GdPd2SiGe (Cmcm)

GdPd2SiGe was derived from GdPd2Si2 (I4/mmm) by replacing 50% of the Si by Ge in an ordered pattern.

How was it computed?
Structure relaxed by PBEsol in our DFT code. Also run on that structure: BLYP+U (VASP; U = 6 eV on Gd f). Relaxed separately: the hybrid HSE06 (our DFT code).

Computing times, on virtual CPUs of a shared AMD EPYC server
Method | k-points | One run
PBEsol (our DFT code) | 9×9×7 | 1.8 min on 2 CPUs
BLYP+U (VASP) | 9×9×7 | not given
r2SCAN (our DFT code) | 9×9×7 | 2.6 min on 2 CPUs
HSE06 (our DFT code) | 9×9×7 | 2.9 min on 16 CPUs
HISS (our DFT code) | 9×9×7 | 3.3 min on 16 CPUs
One run is the wall time to compute the 10-atom cell from scratch, at fixed geometry with those k-points, plus any analysis of its bands, orbitals and charges, which differs between methods.

PBEsol: Without U the 4f levels lie too near the Fermi level. HSE06: An open 4f shell can settle in one of several states, which need not be the lowest. BLYP+U: An open 4f shell can settle in one of several states. HSE06 tends to make a metal's bands too wide and its moments too large, so a GGA is often nearer to measurement. The density of states is a broadened average over interpolated bands, and can be 20% or more from the value at the Fermi level itself. Bulk GdPd2SiGe was computed with parallel spins. At its relaxed geometry under PBEsol, the lower of two antiparallel starts ends within 15 meV per magnetic atom, so the true order is left open.

Where are the atoms?
{"space_group": "Cmcm (No. 63)", "abc_angstrom": [5.89, 10.008, 5.895], "angles": [90, 90, 90], "sites": [["Si", "4c", 0, 0.1227, 0.25], ["Ge", "4c", 0, 0.36, 0.25], ["Pd", "8e", 0.2477, 0, 0], ["Gd", "4c", 0, 0.2473, 0.75]]}

What does the calculation predict?
Property | PBEsol | HSE06 | BLYP+U
Formation energy (eV/atom) | −0.936 | −0.995 | n/a
Spin moment per atom (μB) | 1.41 | 1.43 | 1.43
Volume per atom (Å³) | 17.37 | 17.79 | n/a
Bulk modulus (GPa) | 131 | n/a | n/a
Density of states within 0.4 eV of E_F (states/eV per atom) | 0.64 | 0.37 | 0.50

It has no band gap in PBEsol. It has none in HSE06 or HISS either.

What is known of its stability?
At 0 K, PBEsol finds no imaginary vibration at the zone centre. Its PBEsol energy of mixing from GdPd2Si2 and GdPd2Ge2 in the I4/mmm structure is −3 meV/atom.